Monoclinic CuSb2Se6 from first principles

CuSb2Se6 was built from CuNb2Se6 (C2/m) by replacing Nb by Sb.

Structure relaxed by r2SCAN+rVV10 in the program VASP.

Computing times, on virtual CPUs of a shared Intel Xeon server
Method | k-points | One run
r2SCAN+rVV10 (VASP) | 9×9×9 | 7 min on 16 CPUs
MVS (VASP) | 9×9×9 | 10 min on 12 CPUs
One run is the wall time to compute the 9-atom cell from scratch, at fixed geometry with those k-points, plus any analysis of its bands, orbitals and charges, which differs between methods.

The cell's proportions changed by 34% as it relaxed. A machine-learned potential finds that this structure, once disturbed, distorts and gains at least 42 meV per atom. The density of states is a broadened average over interpolated bands, and can be 20% or more from the value at the Fermi level itself.

The crystal is monoclinic (C2/m). Its primitive cell in POSCAR format:
CuSb2Se6
1.0
0 -3.8899 0
-5.9365 1.9449 -0.9618
-1.7409 1.9449 -10.1896
Cu Se Sb
1 6 2
Direct
0 0 0
0.9856 0.2069 0.7643
0.0144 0.7931 0.2357
0.7791 0.6149 0.9434
0.2209 0.3851 0.0566
0.6387 0.7153 0.562
0.3613 0.2847 0.438
0.6857 0.0457 0.3258
0.3143 0.9543 0.6742

Property | r2SCAN+rVV10
Formation energy (eV/atom) | −0.058
Volume per atom (Å³) | 25.42
Density of states at E_F (states/eV per atom) | 0.50

It has no band gap in r2SCAN+rVV10, and the states at the Fermi level are mainly Se p.